Relaxed structures: TiSn3S6Te2

In TiSn3S6Te2, every Ti atom was replaced by Zr or Hf. Each began in the structure of TiSn3S6Te2, and the atoms and the lattice relaxed within its symmetry.

TiSn3S6Te2 (P3m1), relaxed in LDA (GPAW):
{"group": "P3m1", "cell": {"a": 3.638, "c": 23.586}, "sites": [["S", "1a", 0, 0, 0.4999], ["S", "1a", 0, 0, 0.7397], ["S", "1b", "1/3", "2/3", 0.131], ["S", "1b", "1/3", "2/3", 0.6239], ["S", "1c", "2/3", "1/3", 0.3824], ["S", "1c", "2/3", "1/3", 0.8644], ["Sn", "1b", "1/3", "2/3", 0.8015], ["Sn", "1c", "2/3", "1/3", 0.0686], ["Sn", "1c", "2/3", "1/3", 0.562], ["Te", "1a", 0, 0, 0.2571], ["Te", "1a", 0, 0, 0.9848], ["Ti", "1b", "1/3", "2/3", 0.3346]]}

TiSn3S6Te2 (P3m1), relaxed in optPBE-vdW (VASP):
{"group": "P3m1", "cell": {"a": 3.747, "c": 25.18}, "sites": [["S", "1a", 0, 0, 0.5028], ["S", "1a", 0, 0, 0.7421], ["S", "1b", "1/3", "2/3", 0.1283], ["S", "1b", "1/3", "2/3", 0.6204], ["S", "1c", "2/3", "1/3", 0.3799], ["S", "1c", "2/3", "1/3", 0.8601], ["Sn", "1b", "1/3", "2/3", 0.8007], ["Sn", "1c", "2/3", "1/3", 0.0691], ["Sn", "1c", "2/3", "1/3", 0.5617], ["Te", "1a", 0, 0, 0.2608], ["Te", "1a", 0, 0, 0.9893], ["Ti", "1b", "1/3", "2/3", 0.3349]]}

TiSn3S6Te2 (P3m1), relaxed in r2SCAN+D3(BJ)+SOC (our DFT code):
{"group": "P3m1", "cell": {"a": 3.692, "c": 24.629}, "sites": [["S", "1a", 0, 0, 0.5023], ["S", "1a", 0, 0, 0.7421], ["S", "1b", "1/3", "2/3", 0.1284], ["S", "1b", "1/3", "2/3", 0.6201], ["S", "1c", "2/3", "1/3", 0.3811], ["S", "1c", "2/3", "1/3", 0.8602], ["Sn", "1b", "1/3", "2/3", 0.8008], ["Sn", "1c", "2/3", "1/3", 0.0691], ["Sn", "1c", "2/3", "1/3", 0.5612], ["Te", "1a", 0, 0, 0.2601], ["Te", "1a", 0, 0, 0.99], ["Ti", "1b", "1/3", "2/3", 0.3348]]}

ZrSn3S6Te2 (P3m1), relaxed in rVV10 (our DFT code):
{"group": "P3m1", "cell": {"a": 3.818, "c": 24.405}, "sites": [["S", "1a", 0, 0, 0.506], ["S", "1a", 0, 0, 0.741], ["S", "1b", "1/3", "2/3", 0.1258], ["S", "1b", "1/3", "2/3", 0.6262], ["S", "1c", "2/3", "1/3", 0.3869], ["S", "1c", "2/3", "1/3", 0.8619], ["Sn", "1b", "1/3", "2/3", 0.8009], ["Sn", "1c", "2/3", "1/3", 0.0652], ["Sn", "1c", "2/3", "1/3", 0.5663], ["Te", "1a", 0, 0, 0.2528], ["Te", "1a", 0, 0, 0.9835], ["Zr", "1b", "1/3", "2/3", 0.3335]]}

ZrSn3S6Te2 (P3m1), relaxed in optPBE-vdW (VASP):
{"group": "P3m1", "cell": {"a": 3.802, "c": 25.22}, "sites": [["S", "1a", 0, 0, 0.507], ["S", "1a", 0, 0, 0.7433], ["S", "1b", "1/3", "2/3", 0.1243], ["S", "1b", "1/3", "2/3", 0.623], ["S", "1c", "2/3", "1/3", 0.3849], ["S", "1c", "2/3", "1/3", 0.8597], ["Sn", "1b", "1/3", "2/3", 0.8011], ["Sn", "1c", "2/3", "1/3", 0.0658], ["Sn", "1c", "2/3", "1/3", 0.5652], ["Te", "1a", 0, 0, 0.2552], ["Te", "1a", 0, 0, 0.9875], ["Zr", "1b", "1/3", "2/3", 0.3329]]}

ZrSn3S6Te2 (P3m1), relaxed in r2SCAN+D3(BJ)+SOC (our DFT code):
{"group": "P3m1", "cell": {"a": 3.749, "c": 24.679}, "sites": [["S", "1a", 0, 0, 0.507], ["S", "1a", 0, 0, 0.7434], ["S", "1b", "1/3", "2/3", 0.1241], ["S", "1b", "1/3", "2/3", 0.6229], ["S", "1c", "2/3", "1/3", 0.3861], ["S", "1c", "2/3", "1/3", 0.8597], ["Sn", "1b", "1/3", "2/3", 0.8012], ["Sn", "1c", "2/3", "1/3", 0.0656], ["Sn", "1c", "2/3", "1/3", 0.5651], ["Te", "1a", 0, 0, 0.2542], ["Te", "1a", 0, 0, 0.988], ["Zr", "1b", "1/3", "2/3", 0.3327]]}

ZrSn3S6Te2 (P3m1), relaxed in HSE06+D3(BJ) (our DFT code):
{"group": "P3m1", "cell": {"a": 3.703, "c": 23.695}, "sites": [["S", "1a", 0, 0, 0.5049], ["S", "1a", 0, 0, 0.7429], ["S", "1b", "1/3", "2/3", 0.1261], ["S", "1b", "1/3", "2/3", 0.6249], ["S", "1c", "2/3", "1/3", 0.3874], ["S", "1c", "2/3", "1/3", 0.8633], ["Sn", "1b", "1/3", "2/3", 0.8027], ["Sn", "1c", "2/3", "1/3", 0.0654], ["Sn", "1c", "2/3", "1/3", 0.565], ["Te", "1a", 0, 0, 0.25], ["Te", "1a", 0, 0, 0.9863], ["Zr", "1b", "1/3", "2/3", 0.3313]]}

ZrSn3S6Te2 (P3m1), relaxed in LDA (SIESTA):
{"group": "P3m1", "cell": {"a": 3.724, "c": 23.489}, "sites": [["S", "1a", 0, 0, 0.5047], ["S", "1a", 0, 0, 0.7387], ["S", "1b", "1/3", "2/3", 0.1276], ["S", "1b", "1/3", "2/3", 0.6292], ["S", "1c", "2/3", "1/3", 0.3887], ["S", "1c", "2/3", "1/3", 0.8642], ["Sn", "1b", "1/3", "2/3", 0.8009], ["Sn", "1c", "2/3", "1/3", 0.0649], ["Sn", "1c", "2/3", "1/3", 0.5672], ["Te", "1a", 0, 0, 0.2505], ["Te", "1a", 0, 0, 0.9803], ["Zr", "1b", "1/3", "2/3", 0.3333]]}

HfSn3S6Te2 (P3m1), relaxed in r2SCAN+D3(BJ) (our DFT code):
{"group": "P3m1", "cell": {"a": 3.742, "c": 24.699}, "sites": [["Hf", "1b", "1/3", "2/3", 0.3321], ["S", "1a", 0, 0, 0.5067], ["S", "1a", 0, 0, 0.7434], ["S", "1b", "1/3", "2/3", 0.1245], ["S", "1b", "1/3", "2/3", 0.6228], ["S", "1c", "2/3", "1/3", 0.3849], ["S", "1c", "2/3", "1/3", 0.8598], ["Sn", "1b", "1/3", "2/3", 0.8013], ["Sn", "1c", "2/3", "1/3", 0.0659], ["Sn", "1c", "2/3", "1/3", 0.5649], ["Te", "1a", 0, 0, 0.2551], ["Te", "1a", 0, 0, 0.9886]]}

HfSn3S6Te2 (P3m1), relaxed in rVV10 (our DFT code):
{"group": "P3m1", "cell": {"a": 3.811, "c": 24.428}, "sites": [["Hf", "1b", "1/3", "2/3", 0.333], ["S", "1a", 0, 0, 0.5057], ["S", "1a", 0, 0, 0.741], ["S", "1b", "1/3", "2/3", 0.1263], ["S", "1b", "1/3", "2/3", 0.6259], ["S", "1c", "2/3", "1/3", 0.386], ["S", "1c", "2/3", "1/3", 0.8619], ["Sn", "1b", "1/3", "2/3", 0.8009], ["Sn", "1c", "2/3", "1/3", 0.0657], ["Sn", "1c", "2/3", "1/3", 0.566], ["Te", "1a", 0, 0, 0.2538], ["Te", "1a", 0, 0, 0.9839]]}

HfSn3S6Te2 (P3m1), relaxed in LDA (GPAW):
{"group": "P3m1", "cell": {"a": 3.685, "c": 23.663}, "sites": [["Hf", "1b", "1/3", "2/3", 0.3321], ["S", "1a", 0, 0, 0.5052], ["S", "1a", 0, 0, 0.7412], ["S", "1b", "1/3", "2/3", 0.1261], ["S", "1b", "1/3", "2/3", 0.6273], ["S", "1c", "2/3", "1/3", 0.3869], ["S", "1c", "2/3", "1/3", 0.8641], ["Sn", "1b", "1/3", "2/3", 0.8021], ["Sn", "1c", "2/3", "1/3", 0.0645], ["Sn", "1c", "2/3", "1/3", 0.5664], ["Te", "1a", 0, 0, 0.2516], ["Te", "1a", 0, 0, 0.9825]]}

HfSn3S6Te2 (P3m1), relaxed in optPBE-vdW (VASP):
{"group": "P3m1", "cell": {"a": 3.795, "c": 25.226}, "sites": [["Hf", "1b", "1/3", "2/3", 0.3323], ["S", "1a", 0, 0, 0.5068], ["S", "1a", 0, 0, 0.7433], ["S", "1b", "1/3", "2/3", 0.1247], ["S", "1b", "1/3", "2/3", 0.6229], ["S", "1c", "2/3", "1/3", 0.3838], ["S", "1c", "2/3", "1/3", 0.8599], ["Sn", "1b", "1/3", "2/3", 0.8013], ["Sn", "1c", "2/3", "1/3", 0.0661], ["Sn", "1c", "2/3", "1/3", 0.565], ["Te", "1a", 0, 0, 0.2561], ["Te", "1a", 0, 0, 0.9878]]}

HfSn3S6Te2 (P3m1), relaxed in r2SCAN+D3(BJ)+SOC (our DFT code):
{"group": "P3m1", "cell": {"a": 3.74, "c": 24.701}, "sites": [["Hf", "1b", "1/3", "2/3", 0.3321], ["S", "1a", 0, 0, 0.5067], ["S", "1a", 0, 0, 0.7434], ["S", "1b", "1/3", "2/3", 0.1246], ["S", "1b", "1/3", "2/3", 0.6228], ["S", "1c", "2/3", "1/3", 0.3849], ["S", "1c", "2/3", "1/3", 0.8598], ["Sn", "1b", "1/3", "2/3", 0.8012], ["Sn", "1c", "2/3", "1/3", 0.066], ["Sn", "1c", "2/3", "1/3", 0.5649], ["Te", "1a", 0, 0, 0.2551], ["Te", "1a", 0, 0, 0.9883]]}

HfSn3S6Te2 (P3m1), relaxed in HSE06+D3(BJ) (our DFT code):
{"group": "P3m1", "cell": {"a": 3.7, "c": 23.709}, "sites": [["Hf", "1b", "1/3", "2/3", 0.3307], ["S", "1a", 0, 0, 0.505], ["S", "1a", 0, 0, 0.743], ["S", "1b", "1/3", "2/3", 0.1262], ["S", "1b", "1/3", "2/3", 0.625], ["S", "1c", "2/3", "1/3", 0.3865], ["S", "1c", "2/3", "1/3", 0.8634], ["Sn", "1b", "1/3", "2/3", 0.8028], ["Sn", "1c", "2/3", "1/3", 0.0655], ["Sn", "1c", "2/3", "1/3", 0.5651], ["Te", "1a", 0, 0, 0.2505], ["Te", "1a", 0, 0, 0.9864]]}
